Computed properties of Ta2MoIn (Fm-3m)

Ta2MoIn was built from Ta2MoZn (Fm-3m; itself made from Ta2MoRu by substitution) by replacing Zn by Li, then replacing Li by In.

How was it computed?
PBEsol: plane-wave DFT (GPAW), gave the structure
PET-OMat-S: machine-learned potential, relaxed for itself
PBE: plane-wave DFT (our DFT code), relaxed for itself

Computing times, on virtual CPUs of a shared Intel Xeon (Granite Rapids) server
Method | k-points | One run
PBEsol (GPAW) | 11×11×11 | not given
PBE (our DFT code) | 11×11×11 | 7.2 s on 1 CPU
r2SCAN (our DFT code) | 11×11×11 | 12 s on 1 CPU
PET-OMat-S | n/a | under 1 s on 1 CPU
One run is the wall time to compute the 4-atom cell from scratch, at fixed geometry with those k-points, plus any analysis of its bands, orbitals and charges, which differs between methods.

A machine-learned potential finds that this structure, once disturbed, distorts and gains at least 77 meV per atom. The density of states is a broadened average over interpolated bands, and can be 20% or more from the value at the Fermi level itself. The Fermi velocity is from interpolated bands, which at times puts it 10 to 20% too low.

Where are the atoms?
The crystal is cubic (Fm-3m). Its primitive cell in POSCAR format:
Ta2MoIn
1.0
0 3.2777 3.2777
3.2777 0 3.2777
3.2777 3.2777 0
In Mo Ta
1 1 2
Direct
0 0 0
0.5 0.5 0.5
0.25 0.25 0.25
0.75 0.75 0.75

What is known of its stability?
At 0 K, PBE finds no imaginary vibration at the zone centre, though PET-OMat-S finds it unstable against strain. In PBEsol it is unstable against its elements.

What does the calculation predict?
Property | PBEsol | PET-OMat-S | PBE
Formation energy (eV/atom) | 0.229 | 0.253 | 0.269
Volume per atom (Å³) | 17.61 | 18.22 | 18.23
Density of states at E_F (states/eV per atom) | 1.53 | n/a | 1.60
Highest phonon at Γ (cm⁻¹) | n/a | 191 | 189
Mean Fermi velocity (10⁵ m/s) | 2.3 | n/a | 2.2

It has no band gap in PBEsol, and the states at the Fermi level are mainly Ta d.